Relaxed structures: Sn4SSe7

In Sn4SSe7, a fraction x of the Sn atoms was replaced by Si. Every composition used one cell of 12 atoms with 4 of these sites, and the atoms and the lattice relaxed.

Sn3SiSSe7 (P1), relaxed in PBE:
12
Lattice="2.6015 -5.2693 -3.1176 2.6006 -5.2693 3.1166 -11.8789 0.1099 0.0018" pbc="T T T"
Se 3.002 -9.108 -0.596
Se 2.59 -5.489 -0.567
Se -5.041 -7.722 -0.373
Se -1.128 -6.487 -0.294
Se -5.437 -3.862 -0.322
Se -1.49 -2.578 -0.289
Se -9.913 -1.33 -0.255
Sn -6.989 -8.501 1.115
Si 0.225 -2.014 1.131
Sn -3.106 -7.13 1.215
Sn -3.492 -3.219 1.236
S -3.343 -5.186 2.678

Sn2Si2SSe7 (P1), relaxed in PBE:
12
Lattice="2.4758 -5.1431 -3.085 2.4782 -5.1402 3.0823 -11.5372 -0.003 -0.0046" pbc="T T T"
Si 2.682 -7.086 -1.914
Sn -9.265 -3.203 -1.924
Se 2.897 -8.921 -0.555
Se -5.4 -3.724 -0.556
Se 2.439 -5.333 -0.457
Se -4.778 -7.567 -0.286
Se -1.485 -2.497 -0.281
Se -1.312 -6.487 -0.199
Se -9.602 -1.3 -0.198
Si -3.084 -7.02 1.165
Sn -3.513 -3.245 1.15
S -3.309 -5.333 2.471

SnSi3SSe7 (P1), relaxed in PBE:
12
Lattice="2.3857 -5.0294 -3.0337 2.3872 -5.0263 3.0299 -11.2773 -0.0813 -0.0029" pbc="T T T"
Se -8.901 -5.079 -0.631
Se -5.343 -3.798 -0.486
Se 2.919 -8.599 -0.43
Se -9.316 -1.435 -0.417
Se -1.438 -2.527 -0.291
Se -4.892 -7.515 -0.198
Se -1.396 -6.371 -0.15
Si -6.683 -8.196 1.095
Si 0.264 -1.845 1.078
Si -3.139 -6.967 1.221
Sn -3.453 -3.238 1.173
S -3.287 -5.29 2.541
